Relaxed structures: HgO

The crystal structure of HgO was changed from Pnma to P3221, rocksalt or P3121. The composition was held, and the atoms and the lattice relaxed within each structure's symmetry.

HgO (Pnma), relaxed in revPBE+D3(BJ) (VASP):
{"group": "Pnma", "cell": {"a": 6.725, "b": 5.569, "c": 3.629}, "sites": [["Hg", "4c", 0.1141, 0.75, 0.7518], ["O", "4c", 0.1372, 0.25, 0.9152]]}

HgO (P3221), relaxed in PBE+D3(BJ) (Quantum ESPRESSO):
{"group": "P3_221", "cell": {"a": 3.673, "c": 8.865}, "sites": [["Hg", "3a", 0, 0.2289, "1/3"], ["O", "3b", 0, 0.5559, "5/6"]]}

HgO (P3221), relaxed in revPBE+D3(BJ) (VASP):
{"group": "P3_221", "cell": {"a": 3.651, "c": 8.826}, "sites": [["Hg", "3a", 0, 0.2451, "1/3"], ["O", "3b", 0, 0.5364, "5/6"]]}

HgO (Fm-3m), unstable to distortion according to a learned potential, relaxed in r2SCAN+D3(BJ) (VASP):
{"group": "Fm-3m", "cell": {"a": 4.857}, "sites": [["Hg", "4a", 0, 0, 0], ["O", "4b", 0, 0, 0.5]]}

HgO (Fm-3m), unstable to distortion according to a learned potential, relaxed in PBE+D3(BJ) (Quantum ESPRESSO):
{"group": "Fm-3m", "cell": {"a": 4.889}, "sites": [["Hg", "4a", 0, 0, 0], ["O", "4b", 0, 0, 0.5]]}

HgO (Fm-3m), unstable to distortion according to a learned potential, relaxed in revPBE+D3(BJ) (VASP):
{"group": "Fm-3m", "cell": {"a": 4.896}, "sites": [["Hg", "4a", 0, 0, 0], ["O", "4b", 0, 0, 0.5]]}

HgO (Fm-3m), unstable to distortion according to a learned potential, relaxed in LDA (SIESTA):
{"group": "Fm-3m", "cell": {"a": 4.782}, "sites": [["Hg", "4a", 0, 0, 0], ["O", "4b", 0, 0, 0.5]]}

HgO (P3121), relaxed in r2SCAN+D3(BJ) (VASP):
{"group": "P3_121", "cell": {"a": 3.585, "c": 8.744}, "sites": [["Hg", "3b", 0, 0.7508, "1/6"], ["O", "3a", 0, 0.4701, "2/3"]]}

HgO (P3121), relaxed in PBE+D3(BJ) (Quantum ESPRESSO):
{"group": "P3_121", "cell": {"a": 3.673, "c": 8.865}, "sites": [["Hg", "3b", 0, 0.7711, "1/6"], ["O", "3a", 0, 0.4441, "2/3"]]}

HgO (P3121), relaxed in revPBE+D3(BJ) (VASP):
{"group": "P3_121", "cell": {"a": 3.651, "c": 8.826}, "sites": [["Hg", "3b", 0, 0.7549, "1/6"], ["O", "3a", 0, 0.4636, "2/3"]]}

HgO (P3121), relaxed in LDA (SIESTA):
{"group": "P3_121", "cell": {"a": 3.448, "c": 8.335}, "sites": [["Hg", "3b", 0, 0.6999, "1/6"], ["O", "3a", 0, 0.538, "2/3"]]}
